Crystal record: Ni9B2Si4 (I-42m)

The starting structure is Materials Project mp-1219289.

VASP relaxed the atoms and the lattice in PBE, with PBE PAW potentials (B, Si, Ni_pv), a 520 eV cutoff, Gaussian smearing of 0.1 eV and 7×7×7 k-points along the computed cell's own vectors. The spins are collinear and spin–orbit coupling is left out, so no moment has an orbital part. An atom's moment is the part within a sphere round it, so the atoms' moments needn't add up to the cell's.

Computing times, on virtual CPUs of a shared Intel Xeon server
Method | k-points | Work | Runs | Total CPU time
PBE (VASP) | 7×7×7 | 1 cell of 15 atoms, relaxed | 5 | 91 min
A total includes any relaxation, mostly from another method's geometry, and further runs for band edges, spin states, other properties or references, whose cells and meshes can differ.

The PBE formation energy is against the pure elements, each relaxed by the same method, and has no fitted corrections. In a test on known compounds, such values lay typically 0.05 eV per atom from measured enthalpies, and over 0.18 in one case of ten. It doesn't show whether the crystal is stable against other compounds.

The crystal is tetragonal (I-42m). Its 15-atom cell in JSON:
{"lattice_angstrom": [[-4.3093, 4.3093, 2.092], [4.3093, -4.3093, 2.092], [4.3093, 4.3093, -2.092]], "species": ["B", "B", "Si", "Si", "Si", "Si", "Ni", "Ni", "Ni", "Ni", "Ni", "Ni", "Ni", "Ni", "Ni"], "fractional": [[0.0, 0.5, 0.5], [0.5, 0.0, 0.5], [0.9431, 0.6326, 0.0], [0.6326, 0.9431, 0.0], [0.0569, 0.0569, 0.6895], [0.3674, 0.3674, 0.3105], [0.4528, 0.6684, 0.6251], [0.0433, 0.8276, 0.3749], [0.5472, 0.1724, 0.2157], [0.9567, 0.3316, 0.7843], [0.3316, 0.9567, 0.7843], [0.1724, 0.5472, 0.2157], [0.8276, 0.0433, 0.3749], [0.6684, 0.4528, 0.6251], [0.5, 0.5, 0.0]]}

Spin moments in μB, in the same order of atoms:
PBE: 0.00 0.00 0.00 0.00 0.00 0.00 0.00 0.00 0.00 0.00 0.00 0.00 0.00 0.00 0.00

Property | Method and value
Net spin moment of the 15-atom cell | PBE gives 0.00 μB
Formation energy | PBE gives −0.464 eV/atom
Volume | PBE gives 10.36 Å³ per atom

In PBE the state given has no atom with a moment of 0.1 μB or more, and no gap or one of under 0.1 eV. Its spins started with sizes of 1.5 μB on Ni. The crystal was first relaxed from a start with parallel spins, and two other patterns of signs were then tried at that geometry. Both ended with much the same moments as the first. An order that wasn't tried may lie lower. The relaxation kept the symmetry of the atoms and their starting spins. Any distortions of under 0.02 Å were then averaged out.